Relaxed structures: NiZn

In NiZn, every Ni atom was replaced by Pd or Pt. Each began in the structure of NiZn, and the atoms and the lattice relaxed within its symmetry.

NiZn (P4/mmm), relaxed in PBE (VASP):
{"group": "P4/mmm", "cell": {"a": 2.713, "c": 3.286}, "sites": [["Ni", "1a", 0, 0, 0], ["Zn", "1d", 0.5, 0.5, 0.5]]}

PdZn (P4/mmm), relaxed in PBE (VASP):
{"group": "P4/mmm", "cell": {"a": 2.902, "c": 3.433}, "sites": [["Pd", "1a", 0, 0, 0], ["Zn", "1d", 0.5, 0.5, 0.5]]}

PdZn (P4/mmm), relaxed in LDA (GPAW):
{"group": "P4/mmm", "cell": {"a": 2.823, "c": 3.325}, "sites": [["Pd", "1a", 0, 0, 0], ["Zn", "1d", 0.5, 0.5, 0.5]]}

PtZn (P4/mmm), relaxed in PBE (VASP):
{"group": "P4/mmm", "cell": {"a": 2.877, "c": 3.533}, "sites": [["Pt", "1a", 0, 0, 0], ["Zn", "1d", 0.5, 0.5, 0.5]]}

PtZn (P4/mmm), relaxed in LDA (GPAW):
{"group": "P4/mmm", "cell": {"a": 2.812, "c": 3.424}, "sites": [["Pt", "1a", 0, 0, 0], ["Zn", "1d", 0.5, 0.5, 0.5]]}

PtZn (P4/mmm), held on the lattice of NiZn, relaxed in PBE (VASP):
{"group": "P4/mmm", "cell": {"a": 2.714, "c": 3.286}, "sites": [["Pt", "1a", 0, 0, 0], ["Zn", "1d", 0.5, 0.5, 0.5]]}

PtZn (P4/mmm), held on the lattice of NiZn, relaxed in LDA (GPAW):
{"group": "P4/mmm", "cell": {"a": 2.63, "c": 3.182}, "sites": [["Pt", "1a", 0, 0, 0], ["Zn", "1d", 0.5, 0.5, 0.5]]}
